Monoclinic Ca3Cd6BiSb2 from first principles

Ca3Cd6BiSb2 was derived from CaIn2Bi (P4/mmm) by replacing 66.7% of the Bi by Sb in an ordered pattern, then replacing In by Cd.

How was it computed?
We optimised the atoms and lattice with plane-wave PBEsol in our DFT code, keeping the symmetry. For comparison we relaxed it with the hybrid HSE06 (our DFT code) and the machine-learned potential PET-OMat-S.

Computing times, on virtual CPUs of a shared AMD EPYC server
Method | k-points | One run
PBEsol (our DFT code) | 5×5×4 | 81 s on 1 CPU
TM (VASP) | 5×5×4 | not given
r2SCAN (our DFT code) | 5×5×4 | 74 s on 1 CPU
HISS (our DFT code) | 5×5×4 | 1.7 min on 8 CPUs
HSE06 (our DFT code) | 5×5×4 | 1.9 min on 8 CPUs
PET-OMat-S | n/a | under 1 s on 1 CPU
One run is the wall time to compute the 12-atom cell from scratch, at fixed geometry with those k-points, plus any analysis of its bands, orbitals and charges, which differs between methods.

PBEsol: This metal's shear constants change too much with the k-mesh or smearing to give. HSE06 tends to make a metal's bands too wide and its moments too large, so a GGA is often nearer to measurement. The density of states is a broadened average over interpolated bands, and can be 20% or more from the value at the Fermi level itself.

Where are the atoms?
data_Ca3Cd6BiSb2
_symmetry_space_group_name_H-M 'C2/m'
_symmetry_Int_Tables_number 12
_cell_length_a 11.75
_cell_length_b 6.304
_cell_length_c 7.984
_cell_angle_alpha 90
_cell_angle_beta 96.53
_cell_angle_gamma 90
loop_
_atom_site_label
_atom_site_fract_x
_atom_site_fract_y
_atom_site_fract_z
Ca1 0.169 0 0.3375
Ca2 0 0.5 0
Cd1 0.0831 0.2501 0.6657
Cd2 0.25 0.25 0
Sb1 0.6639 0 0.3338
Bi1 0 0 0

What does the calculation predict?
Property | PBEsol | HSE06 | PET-OMat-S
Formation energy (eV/atom) | −0.409 | −0.417 | −0.395
Volume per atom (Å³) | 24.48 | 25.90 | 26.24
Bulk modulus (GPa) | 49 | n/a | 39
Density of states within 0.4 eV of E_F (states/eV per atom) | 0.35 | 0.30 | n/a

It has no band gap in PBEsol. It has none in HISS or HSE06 either. With 7×7×5 k-points in place of 5×5×4, PBEsol gives a density of states within 0.4 eV of E_F of 0.38 states/eV per atom.

What is known of its stability?
At 0 K, PBEsol finds no imaginary vibration at the zone centre, though r2SCAN in our DFT code finds a vibration that is very soft or unstable.